GeGaSbSe (P3m1)

The starting structure is a calculated one from the Alexandria database (agm005211654).

How was it computed?
Our DFT code relaxed the cell in r2SCAN+D3(BJ), with our DFT code's soft PAW datasets, plane waves to 500 eV, Gaussian smearing of 0.02 eV. A copy was also relaxed with the hybrid HSE06+D3(BJ) (our DFT code) and rVV10 (our DFT code).

Computing times, on virtual CPUs of a shared AMD EPYC server
Method | k-points | One run
r2SCAN+D3(BJ) (our DFT code) | 8×8×4 | 47 s on 1 CPU
r2SCAN+D3(BJ) (GPAW) | 8×8×4 | not given
rVV10 (our DFT code) | 8×8×4 | 26 s on 1 CPU
r2SCAN+rVV10 (VASP) | 8×8×4 | not given
B3PW91 (VASP) | 4×4×2 | not given
HSE06+D3(BJ) (our DFT code) | 4×4×2 | 33 s on 1 CPU
RPA@r2SCAN (VASP) | n/a | not given
One run is the wall time to compute the 4-atom cell from scratch, at fixed geometry with those k-points, plus any analysis of its bands, orbitals and charges, which differs between methods. Semilocal runs correct the energies, forces and stresses of HSE06+D3(BJ) (our DFT code) for a coarse k-mesh, and a single run's time leaves them out. The RPA's time for a cell covers about twenty starts of its program, on the primitive cell and several k-meshes, which count as one run.

Spin-orbit coupling is left out of the properties listed below, though the crystal holds Sb. HSE06+D3(BJ) (our DFT code): In tests on layered crystals, this functional made a layer's own lattice about 1% too small, and put the layers about 3% too close. The HSE06+D3(BJ) k-mesh is coarse, which can put its gap about 0.05 eV off.

Where are the atoms?
The crystal is trigonal (P3m1). Its primitive cell in POSCAR format:
GeGaSbSe
1.0
3.956 0 0
-1.978 3.426 0
0 0 8.0516
Ga Ge Se Sb
1 1 1 1
Direct
0 0 0.994
0 0 0.2939
0.6667 0.3333 0.8645
0.3333 0.6667 0.4511

Ga has 1 Ge at 2.41 and 3 Se at 2.51 Å.

What is known of its stability?
At 0 K, r2SCAN+D3(BJ) finds no imaginary vibration at the zone centre. The RPA's numerical error is about 5 meV per atom in a crystal with a clear gap and 15 in one without, or at times three times that, so it doesn't resolve smaller differences. In RPA@r2SCAN (VASP), at the r2SCAN+D3(BJ) geometry, this crystal's formation energy from the elements is −0.267 eV/atom.

What does the calculation predict?
Property | r2SCAN+D3(BJ) | HSE06+D3(BJ) | rVV10
Band gap (eV) | 0.52 | 0.46 | 0.04
Formation energy (eV/atom) | −0.268 | −0.243 | −0.216
Volume per atom (Å³) | 27.28 | 25.85 | 28.15
Bulk modulus (GPa) | n/a | n/a | 32
Harmonic-mean electron mass (m_e) | 0.167 | 0.104 | n/a
Harmonic-mean hole mass (m_e) | 0.26 | 0.16 | n/a

In r2SCAN+D3(BJ) the gap is indirect. The hybrid B3PW91 in the program VASP disagrees on the band gap, giving 1.06 eV. BEEF-vdW in the program VASP disagrees on the volume per atom, giving 30.29 Å³. The cohesive energies that follow leave out zero-point motion and spin-orbit coupling. Auxiliary-field quantum Monte Carlo (AFQMC, in our DFT code with VASP) gives a cohesive energy of 3.38 ± 0.07 eV/atom at the r2SCAN+D3(BJ) geometry, while PBEsol gives 3.52, r2SCAN gives 3.22, Hartree-Fock gives 1.62 and the RPA on Hartree-Fock's orbitals gives 2.94.